Relaxed structures: Ru2B3

The amount of C in Ru2B3 was varied, by putting it in place of one B atom (3-fold site) in cells of 30 and 10 atoms. In each cell the atoms and the lattice relaxed.

C substituting for B (3-fold site) in Ru2B3 (P63/mmc), 5.56% C, relaxed in r2SCAN (VASP):
{"group": "P31m", "cell": {"a": 5.044, "c": 12.739}, "sites": [["B", "1a", 0, 0, 0.031], ["B", "1a", 0, 0, 0.2468], ["B", "2b", "1/3", "2/3", 0.0307], ["B", "2b", "1/3", "2/3", 0.2511], ["B", "2b", "1/3", "2/3", 0.4686], ["B", "3c", 0, 0.3276, 0.5301], ["B", "3c", 0, 0.3335, 0.7503], ["B", "3c", 0, 0.3335, 0.9692], ["C", "1a", 0, 0, 0.472], ["Ru", "1a", 0, 0, 0.6405], ["Ru", "1a", 0, 0, 0.86], ["Ru", "2b", "1/3", "2/3", 0.6389], ["Ru", "2b", "1/3", "2/3", 0.8598], ["Ru", "3c", 0, 0.3277, 0.3607], ["Ru", "3c", 0, 0.3344, 0.1402]]}

C substituting for B (3-fold site) in Ru2B3 (P63/mmc), 5.56% C, relaxed in LDA (VASP):
{"group": "P31m", "cell": {"a": 4.987, "c": 12.652}, "sites": [["B", "1a", 0, 0, 0.7529], ["B", "1a", 0, 0, 0.9689], ["B", "2b", "1/3", "2/3", 0.5314], ["B", "2b", "1/3", "2/3", 0.7488], ["B", "2b", "1/3", "2/3", 0.9692], ["B", "3c", 0, 0.6664, 0.2498], ["B", "3c", 0, 0.6665, 0.0309], ["B", "3c", 0, 0.6728, 0.47], ["C", "1a", 0, 0, 0.5281], ["Ru", "1a", 0, 0, 0.1403], ["Ru", "1a", 0, 0, 0.3595], ["Ru", "2b", "1/3", "2/3", 0.1404], ["Ru", "2b", "1/3", "2/3", 0.3609], ["Ru", "3c", 0, 0.6656, 0.8595], ["Ru", "3c", 0, 0.6726, 0.6394]]}

C substituting for B (3-fold site) in Ru2B3 (P63/mmc), 16.7% C, relaxed in r2SCAN (VASP):
10
Lattice="2.8283 0 0 -1.4141 2.4493 0 0 0 13.6336" pbc="T T T"
B 1.414 0.816 0.396
Ru 0 1.633 1.812
B 1.414 0.816 3.331
Ru 0 1.633 4.672
B 1.414 0.816 6.705
C 0 1.633 6.84
Ru 1.414 0.816 9.011
B 0 1.633 10.311
Ru 1.414 0.816 11.837
B 0 1.633 13.252

C substituting for B (3-fold site) in Ru2B3 (P63/mmc), 16.7% C, relaxed in LDA (VASP):
10
Lattice="2.798 0 0 -1.399 2.4231 0 0 0 13.4116" pbc="T T T"
B 1.399 0.808 0.386
Ru 0 1.615 1.808
B 1.399 0.808 3.29
Ru 0 1.615 4.654
B 1.399 0.808 6.574
C 0 1.615 6.778
Ru 1.399 0.808 8.797
B 0 1.615 10.125
Ru 1.399 0.808 11.613
B 0 1.615 13.034

C substituting for B (3-fold site) in Ru2B3 (P63/mmc), 16.7% C, relaxed in PBE (GPAW):
10
Lattice="2.8381 0 0 -1.419 2.4579 0 0 0 13.6027" pbc="T T T"
B 1.419 0.819 0.39
Ru 0 1.639 1.821
B 1.419 0.819 3.332
Ru 0 1.639 4.692
B 1.419 0.819 6.68
C 0 1.639 6.85
Ru 1.419 0.819 8.953
B 0 1.639 10.279
Ru 1.419 0.819 11.794
B 0 1.639 13.223
